Relaxed structures: Al2Si4O11

In Al2Si4O11, a fraction x of the Si atoms was replaced by Sn. Every composition used one cell of 17 atoms with 4 of these sites, and the atoms and the lattice relaxed.

Al2Si4O11 (P-1), relaxed in r2SCAN+D3(BJ) (VASP):
{"group": "P-1", "cell": {"a": 5.183, "b": 5.19, "c": 9.355, "alpha": 85.82, "beta": 79.18, "gamma": 61.36}, "sites": [["Al", "2i", 0.188, 0.1874, 0.9998], ["O", "1a", 0, 0, 0], ["O", "2i", 0.061, 0.2814, 0.369], ["O", "2i", 0.1158, 0.4897, 0.8749], ["O", "2i", 0.4012, 0.1821, 0.6317], ["O", "2i", 0.4488, 0.0749, 0.1259], ["O", "2i", 0.4598, 0.6452, 0.6757], ["Si", "2i", 0.2326, 0.511, 0.7019], ["Si", "2i", 0.4127, 0.1364, 0.2996]]}

Al2SnSi3O11 (P1), relaxed in rev-vdW-DF2 (VASP):
17
Lattice="5.2737 -0.0055 -0.0237 2.5206 4.6624 0.0173 1.6684 -0.1006 9.3649" pbc="T T T"
Al 1.387 0.88 0.03
Al 6.283 3.799 0.036
O 2.546 4.535 0.114
O 2.749 0.366 1.166
O 6.007 2.35 1.17
Si 2.972 0.558 2.796
Si 5.709 2.2 2.773
O 4.292 1.467 3.108
O 1.66 1.313 3.414
O 5.667 3.706 3.42
O 3.282 0.602 5.81
O 8.02 3.847 5.821
O 5.738 2.612 6.345
Sn 3.816 2.358 6.48
Si 6.559 4.012 6.553
O 6.731 4.379 8.166
O 3.135 2.228 8.316

Al2Sn2Si2O11 (P-1), relaxed in rev-vdW-DF2 (VASP):
{"group": "P-1", "cell": {"a": 5.349, "b": 5.452, "c": 9.552, "alpha": 88.29, "beta": 84.01, "gamma": 61.62}, "sites": [["Al", "2i", 0.183, 0.1869, 0.9982], ["O", "1a", 0, 0, 0], ["O", "2i", 0.091, 0.1614, 0.3636], ["O", "2i", 0.1101, 0.4926, 0.8892], ["O", "2i", 0.3526, 0.1544, 0.6265], ["O", "2i", 0.4227, 0.4011, 0.3422], ["O", "2i", 0.4575, 0.0629, 0.1267], ["Si", "2i", 0.4062, 0.1184, 0.3005], ["Sn", "2i", 0.2525, 0.5263, 0.6961]]}

Al2Sn4O11 (P-1), relaxed in rev-vdW-DF2 (VASP):
{"group": "P-1", "cell": {"a": 5.307, "b": 5.313, "c": 8.063, "alpha": 84.01, "beta": 88.75, "gamma": 73.05}, "sites": [["Al", "2i", 0.3114, 0.7359, 0.0144], ["O", "1a", 0, 0, 0], ["O", "2i", 0.2111, 0.6042, 0.228], ["O", "2i", 0.2426, 0.0626, 0.5253], ["O", "2i", 0.2787, 0.5209, 0.579], ["O", "2i", 0.335, 0.4336, 0.9165], ["O", "2i", 0.4498, 0.9117, 0.8317], ["Sn", "2i", 0.1766, 0.2575, 0.7494], ["Sn", "2i", 0.4496, 0.2845, 0.383]]}
